Relaxed structures: CuScF4

In CuScF4, every Cu atom was replaced by Li, Ag or Au. Each began in the structure of CuScF4, and the atoms and the lattice relaxed within its symmetry.

CuScF4 (R-3m), unstable to distortion according to a learned potential, relaxed in PBE (VASP):
{"group": "R-3m", "cell": {"a": 3.738, "c": 18.266}, "sites": [["Cu", "3a", 0, 0, 0], ["F", "6c", 0, 0, 0.1404], ["F", "6c", 0, 0, 0.3886], ["Sc", "3b", 0, 0, 0.5]]}
